Relaxed structures: MoRh3Al2

Films of MoRh3Al2 with (110) faces were cut to different thicknesses. Each has the bulk's composition, and bare surfaces. The in-plane lattice was held at the bulk's, and all atoms relaxed.

The (110) surface of MoRh3Al2 (P4/mmm), 4.0 Å film, relaxed in r2SCAN:
12
Lattice="9.9388 0 0 0 4.0552 0 0 0 15.0195" pbc="T T F"
Rh 4.969 0 6.478
Al 3.432 2.028 6.451
Al 6.506 2.028 6.451
Rh 1.914 0 6.564
Rh 8.025 0 6.564
Mo 0 2.028 6.759
Mo 0 0 8.26
Rh 1.914 2.028 8.455
Rh 4.969 2.028 8.541
Rh 8.025 2.028 8.455
Al 3.432 0 8.568
Al 6.506 0 8.568

The (110) surface of MoRh3Al2 (P4/mmm), 4.0 Å film, relaxed in PBEsol:
12
Lattice="9.9217 0 0 0 4.0396 0 0 0 15.0195" pbc="T T F"
Al 3.423 2.02 6.429
Al 6.499 2.02 6.429
Rh 4.961 0 6.493
Rh 1.897 0 6.574
Rh 8.025 0 6.574
Mo 0 2.02 6.75
Mo 0 0 8.269
Rh 1.897 2.02 8.445
Rh 8.025 2.02 8.445
Rh 4.961 2.02 8.526
Al 3.423 0 8.59
Al 6.499 0 8.59

The (110) surface of MoRh3Al2 (P4/mmm), 4.0 Å film, relaxed in r2SCAN+rVV10:
12
Lattice="9.9144 0 0 0 4.0463 0 0 0 15.0195" pbc="T T F"
Al 3.423 2.023 6.444
Al 6.492 2.023 6.444
Rh 4.957 0 6.483
Rh 1.906 0 6.566
Rh 8.008 0 6.566
Mo 0 2.023 6.753
Mo 0 0 8.266
Rh 1.906 2.023 8.454
Rh 4.957 2.023 8.537
Rh 8.008 2.023 8.454
Al 3.423 0 8.576
Al 6.492 0 8.576

The (110) surface of MoRh3Al2 (P4/mmm), 6.1 Å film, relaxed in r2SCAN:
18
Lattice="9.9388 0 0 0 4.0552 0 0 0 17.0389" pbc="T T F"
Al 3.405 2.028 6.344
Al 6.534 2.028 6.344
Rh 4.969 0 6.456
Rh 1.884 0 6.595
Rh 8.055 0 6.595
Mo 0 2.028 6.779
Mo 0 0 8.519
Al 3.473 0 8.519
Al 6.466 0 8.519
Rh 1.918 2.028 8.519
Rh 4.969 2.028 8.519
Rh 8.021 2.028 8.519
Mo 0 2.028 10.26
Rh 1.884 0 10.444
Rh 8.055 0 10.444
Rh 4.969 0 10.583
Al 3.405 2.028 10.695
Al 6.534 2.028 10.695

The (110) surface of MoRh3Al2 (P4/mmm), 6.1 Å film, relaxed in PBEsol:
18
Lattice="9.9217 0 0 0 4.0396 0 0 0 17.0389" pbc="T T F"
Al 3.396 2.02 6.332
Al 6.526 2.02 6.332
Rh 4.961 0 6.464
Rh 1.869 0 6.603
Rh 8.053 0 6.603
Mo 0 2.02 6.782
Mo 0 0 8.519
Al 3.465 0 8.519
Al 6.457 0 8.519
Rh 1.899 2.02 8.519
Rh 4.961 2.02 8.519
Rh 8.022 2.02 8.519
Mo 0 2.02 10.257
Rh 1.869 0 10.435
Rh 8.053 0 10.435
Rh 4.961 0 10.575
Al 3.396 2.02 10.707
Al 6.526 2.02 10.707

The (110) surface of MoRh3Al2 (P4/mmm), 6.1 Å film, relaxed in r2SCAN+rVV10:
18
Lattice="9.9144 0 0 0 4.0463 0 0 0 17.0389" pbc="T T F"
Al 3.395 2.023 6.339
Al 6.519 2.023 6.339
Rh 4.957 0 6.459
Rh 1.875 0 6.597
Rh 8.04 0 6.597
Mo 0 2.023 6.775
Mo 0 0 8.519
Al 3.464 0 8.519
Al 6.45 0 8.519
Rh 1.912 2.023 8.519
Rh 4.957 2.023 8.519
Rh 8.002 2.023 8.519
Mo 0 2.023 10.264
Rh 1.875 0 10.442
Rh 8.04 0 10.442
Rh 4.957 0 10.58
Al 3.395 2.023 10.699
Al 6.519 2.023 10.699

The (110) surface of MoRh3Al2 (P4/mmm), 8.1 Å film, relaxed in r2SCAN:
24
Lattice="9.9388 0 0 0 4.0552 0 0 0 19.0584" pbc="T T F"
Al 3.372 2.028 6.328
Al 6.566 2.028 6.328
Rh 4.969 0 6.388
Rh 1.842 0 6.595
Rh 8.096 0 6.595
Mo 0 2.028 6.855
Al 3.476 0 8.434
Al 6.463 0 8.434
Mo 0 0 8.516
Rh 1.934 2.028 8.537
Rh 4.969 2.028 8.493
Rh 8.005 2.028 8.537
Rh 1.934 0 10.521
Rh 8.005 0 10.521
Mo 0 2.028 10.543
Rh 4.969 0 10.565
Al 3.476 2.028 10.624
Al 6.463 2.028 10.624
Mo 0 0 12.203
Rh 1.842 2.028 12.464
Rh 8.096 2.028 12.464
Al 3.372 0 12.73
Al 6.566 0 12.73
Rh 4.969 2.028 12.671

The (110) surface of MoRh3Al2 (P4/mmm), 8.1 Å film, relaxed in PBEsol:
24
Lattice="9.9217 0 0 0 4.0396 0 0 0 19.0584" pbc="T T F"
Al 3.359 2.02 6.319
Al 6.563 2.02 6.319
Rh 4.961 0 6.401
Rh 1.818 0 6.609
Rh 8.103 0 6.609
Mo 0 2.02 6.861
Al 3.467 0 8.439
Al 6.454 0 8.439
Mo 0 0 8.536
Rh 1.917 2.02 8.541
Rh 4.961 2.02 8.494
Rh 8.005 2.02 8.541
Rh 1.917 0 10.517
Rh 8.005 0 10.517
Mo 0 2.02 10.522
Rh 4.961 0 10.565
Al 3.467 2.02 10.62
Al 6.454 2.02 10.62
Mo 0 0 12.197
Rh 1.818 2.02 12.449
Rh 8.103 2.02 12.449
Al 3.359 0 12.739
Al 6.563 0 12.739
Rh 4.961 2.02 12.658

The (110) surface of MoRh3Al2 (P4/mmm), 8.1 Å film, relaxed in r2SCAN+rVV10:
24
Lattice="9.9144 0 0 0 4.0463 0 0 0 19.0584" pbc="T T F"
Al 3.361 2.023 6.327
Al 6.553 2.023 6.327
Rh 4.957 0 6.394
Rh 1.832 0 6.599
Rh 8.082 0 6.599
Mo 0 2.023 6.855
Al 3.467 0 8.437
Al 6.447 0 8.437
Mo 0 0 8.525
Rh 1.928 2.023 8.54
Rh 4.957 2.023 8.494
Rh 7.986 2.023 8.54
Rh 1.928 0 10.518
Rh 7.986 0 10.518
Mo 0 2.023 10.534
Rh 4.957 0 10.564
Al 3.467 2.023 10.622
Al 6.447 2.023 10.622
Mo 0 0 12.203
Rh 1.832 2.023 12.459
Rh 8.082 2.023 12.459
Al 3.361 0 12.732
Al 6.553 0 12.732
Rh 4.957 2.023 12.665
